Relaxed structures: CuGaO2

The amount of Ag in CuGaO2 was varied, by putting it in place of one Cu atom in cells of 28 and 16 atoms. In each cell the atoms and the lattice relaxed.

CuGaO2 (R-3m), relaxed in SG4 (VASP):
{"group": "R-3m", "cell": {"a": 2.97, "c": 17.171}, "sites": [["Cu", "3a", 0, 0, 0], ["Ga", "3b", 0, 0, 0.5], ["O", "6c", 0, 0, 0.1077]]}

Ag substituting for Cu in CuGaO2 (R-3m), 14.3% Ag, relaxed in HSE06 (VASP):
{"group": "R-3", "cell": {"a": 7.902, "c": 17.375}, "sites": [["Ag", "3a", 0, 0, 0], ["Cu", "18f", 0.0477, 0.2394, 0.6658], ["Ga", "3b", 0, 0, 0.5], ["Ga", "18f", 0.0477, 0.2386, 0.1699], ["O", "6c", 0, 0, 0.1174], ["O", "18f", 0.048, 0.2383, 0.5581], ["O", "18f", 0.0492, 0.2435, 0.7731]]}

Ag substituting for Cu in CuGaO2 (R-3m), 14.3% Ag, relaxed in PBEsol (Quantum ESPRESSO):
{"group": "R-3", "cell": {"a": 7.862, "c": 17.336}, "sites": [["Ag", "3a", 0, 0, 0], ["Cu", "18f", 0.0489, 0.8078, 0.6658], ["Ga", "3b", 0, 0, 0.5], ["Ga", "18f", 0.0477, 0.809, 0.1703], ["O", "6c", 0, 0, 0.1171], ["O", "18f", 0.0489, 0.8104, 0.5589], ["O", "18f", 0.0492, 0.8053, 0.7724]]}

Ag substituting for Cu in CuGaO2 (R-3m), 14.3% Ag, relaxed in r2SCAN (VASP):
{"group": "R-3", "cell": {"a": 7.871, "c": 17.404}, "sites": [["Ag", "3a", 0, 0, 0], ["Cu", "18f", 0.0477, 0.8083, 0.6659], ["Ga", "3b", 0, 0, 0.5], ["Ga", "18f", 0.0479, 0.809, 0.17], ["O", "6c", 0, 0, 0.1173], ["O", "18f", 0.0486, 0.8102, 0.5586], ["O", "18f", 0.0491, 0.8054, 0.7728]]}

Ag substituting for Cu in CuGaO2 (R-3m), 14.3% Ag, relaxed in SG4 (VASP):
{"group": "R-3", "cell": {"a": 7.862, "c": 17.366}, "sites": [["Ag", "3a", 0, 0, 0], ["Cu", "18f", 0.0483, 0.2401, 0.6658], ["Ga", "3b", 0, 0, 0.5], ["Ga", "18f", 0.0477, 0.2387, 0.1701], ["O", "6c", 0, 0, 0.1168], ["O", "18f", 0.0488, 0.2385, 0.5587], ["O", "18f", 0.0491, 0.2436, 0.7726]]}

Ag substituting for Cu in CuGaO2 (R-3m), 25% Ag, relaxed in HSE06 (VASP):
{"group": "R-3m", "cell": {"a": 5.979, "c": 17.532}, "sites": [["Ag", "3a", 0, 0, 0], ["Cu", "9e", 0, 0.5, 0], ["Ga", "3b", 0, 0, 0.5], ["Ga", "9d", 0, 0.5, 0.5], ["O", "6c", 0, 0, 0.1156], ["O", "18h", 0.0032, 0.5016, 0.1073]]}

Ag substituting for Cu in CuGaO2 (R-3m), 25% Ag, relaxed in PBEsol (Quantum ESPRESSO):
{"group": "R-3m", "cell": {"a": 5.947, "c": 17.495}, "sites": [["Ag", "3a", 0, 0, 0], ["Cu", "9e", 0, 0.5, 0], ["Ga", "3b", 0, 0, 0.5], ["Ga", "9d", 0, 0.5, 0.5], ["O", "6c", 0, 0, 0.1152], ["O", "18h", 0.0031, 0.5015, 0.1066]]}

Ag substituting for Cu in CuGaO2 (R-3m), 25% Ag, relaxed in r2SCAN (VASP):
{"group": "R-3m", "cell": {"a": 5.954, "c": 17.568}, "sites": [["Ag", "3a", 0, 0, 0], ["Cu", "9e", 0, 0.5, 0], ["Ga", "3b", 0, 0, 0.5], ["Ga", "9d", 0, 0.5, 0.5], ["O", "6c", 0, 0, 0.1154], ["O", "18h", 0.0031, 0.5016, 0.107]]}

Ag substituting for Cu in CuGaO2 (R-3m), 25% Ag, relaxed in SG4 (VASP):
{"group": "R-3m", "cell": {"a": 5.947, "c": 17.52}, "sites": [["Ag", "3a", 0, 0, 0], ["Cu", "9e", 0, 0.5, 0], ["Ga", "3b", 0, 0, 0.5], ["Ga", "9d", 0, 0.5, 0.5], ["O", "6c", 0, 0, 0.1149], ["O", "18h", 0.0029, 0.5015, 0.1067]]}

Ag substituting for Cu in CuGaO2 (R-3m), 25% Ag, relaxed in LDA (GPAW):
{"group": "R-3m", "cell": {"a": 5.928, "c": 17.388}, "sites": [["Ag", "3a", 0, 0, 0], ["Cu", "9e", 0, 0.5, 0], ["Ga", "3b", 0, 0, 0.5], ["Ga", "9d", 0, 0.5, 0.5], ["O", "6c", 0, 0, 0.1134], ["O", "18h", 0.0021, 0.5011, 0.1063]]}
